Relaxed structures: TaNb2WCo8

In TaNb2WCo8, one Nb atom in 6 (next to 12 Co, 1 Nb and 3 W) was replaced by V, Zr or Hf. All runs used one cell of 36 atoms, in which the atoms and the lattice relaxed.

V substituting for Nb (next to 12 Co, 1 Nb and 3 W) in TaNb2WCo8 (P3m1), 1 in 6, relaxed in r2SCAN:
{"group": "P31m", "cell": {"a": 8.109, "c": 7.653}, "sites": [["Co", "3c", 0, 0.4991, 0.2507], ["Co", "3c", 0, 0.6686, 0], ["Co", "3c", 0, 0.6709, 0.4995], ["Co", "3c", 0, 0.8349, 0.7475], ["Co", "6d", 0.1643, 0.3318, 0.2525], ["Co", "6d", 0.1666, 0.6663, 0.7479], ["Nb", "1a", 0, 0, 0.079], ["Nb", "2b", "1/3", "2/3", 0.0707], ["Nb", "2b", "1/3", "2/3", 0.442], ["Ta", "3c", 0, 0.3344, 0.9251], ["V", "1a", 0, 0, 0.4405], ["W", "3c", 0, 0.3238, 0.5615]]}

V substituting for Nb (next to 12 Co, 1 Nb and 3 W) in TaNb2WCo8 (P3m1), 1 in 6, relaxed in PBEsol:
{"group": "P31m", "cell": {"a": 8.085, "c": 7.613}, "sites": [["Co", "3c", 0, 0.1648, 0.2522], ["Co", "3c", 0, 0.3293, 0.5006], ["Co", "3c", 0, 0.332, 0.9999], ["Co", "3c", 0, 0.5012, 0.7491], ["Co", "6d", 0.164, 0.8323, 0.7478], ["Co", "6d", 0.1671, 0.5008, 0.2519], ["Nb", "1a", 0, 0, 0.9218], ["Nb", "2b", "1/3", "2/3", 0.5584], ["Nb", "2b", "1/3", "2/3", 0.9305], ["Ta", "3c", 0, 0.6662, 0.0735], ["V", "1a", 0, 0, 0.5584], ["W", "3c", 0, 0.6752, 0.4392]]}

Zr substituting for Nb (next to 12 Co, 1 Nb and 3 W) in TaNb2WCo8 (P3m1), 1 in 6, relaxed in r2SCAN:
{"group": "P31m", "cell": {"a": 8.151, "c": 7.691}, "sites": [["Co", "3c", 0, 0.1672, 0.751], ["Co", "3c", 0, 0.3351, 0.4995], ["Co", "3c", 0, 0.3353, 0.0005], ["Co", "3c", 0, 0.5018, 0.2519], ["Co", "6d", 0.1661, 0.8309, 0.2484], ["Co", "6d", 0.167, 0.5001, 0.7484], ["Nb", "1a", 0, 0, 0.0644], ["Nb", "2b", "1/3", "2/3", 0.0687], ["Nb", "2b", "1/3", "2/3", 0.439], ["Ta", "3c", 0, 0.6669, 0.9277], ["W", "3c", 0, 0.6591, 0.5692], ["Zr", "1a", 0, 0, 0.4398]]}

Zr substituting for Nb (next to 12 Co, 1 Nb and 3 W) in TaNb2WCo8 (P3m1), 1 in 6, relaxed in PBEsol:
{"group": "P31m", "cell": {"a": 8.124, "c": 7.653}, "sites": [["Co", "3c", 0, 0.1666, 0.2495], ["Co", "3c", 0, 0.3343, 0.9994], ["Co", "3c", 0, 0.3357, 0.5007], ["Co", "3c", 0, 0.5018, 0.7486], ["Co", "6d", 0.166, 0.8307, 0.7509], ["Co", "6d", 0.1674, 0.5004, 0.2512], ["Nb", "1a", 0, 0, 0.9374], ["Nb", "2b", "1/3", "2/3", 0.5605], ["Nb", "2b", "1/3", "2/3", 0.9318], ["Ta", "3c", 0, 0.6664, 0.071], ["W", "3c", 0, 0.6599, 0.4322], ["Zr", "1a", 0, 0, 0.5612]]}

Hf substituting for Nb (next to 12 Co, 1 Nb and 3 W) in TaNb2WCo8 (P3m1), 1 in 6, relaxed in r2SCAN:
{"group": "P31m", "cell": {"a": 8.146, "c": 7.687}, "sites": [["Co", "3c", 0, 0.4984, 0.2511], ["Co", "3c", 0, 0.6653, 0.4995], ["Co", "3c", 0, 0.666, 0.0003], ["Co", "3c", 0, 0.833, 0.7498], ["Co", "6d", 0.1655, 0.3339, 0.2493], ["Co", "6d", 0.167, 0.667, 0.7488], ["Hf", "1a", 0, 0, 0.4405], ["Nb", "1a", 0, 0, 0.0649], ["Nb", "2b", "1/3", "2/3", 0.0699], ["Nb", "2b", "1/3", "2/3", 0.4394], ["Ta", "3c", 0, 0.3336, 0.9272], ["W", "3c", 0, 0.3402, 0.568]]}

Hf substituting for Nb (next to 12 Co, 1 Nb and 3 W) in TaNb2WCo8 (P3m1), 1 in 6, relaxed in PBEsol:
{"group": "P31m", "cell": {"a": 8.12, "c": 7.649}, "sites": [["Co", "3c", 0, 0.1664, 0.2505], ["Co", "3c", 0, 0.3333, 0.9996], ["Co", "3c", 0, 0.3353, 0.5007], ["Co", "3c", 0, 0.5017, 0.7492], ["Co", "6d", 0.1654, 0.8312, 0.7502], ["Co", "6d", 0.1674, 0.5004, 0.251], ["Hf", "1a", 0, 0, 0.5605], ["Nb", "1a", 0, 0, 0.9371], ["Nb", "2b", "1/3", "2/3", 0.5602], ["Nb", "2b", "1/3", "2/3", 0.9311], ["Ta", "3c", 0, 0.6662, 0.0713], ["W", "3c", 0, 0.6603, 0.4329]]}
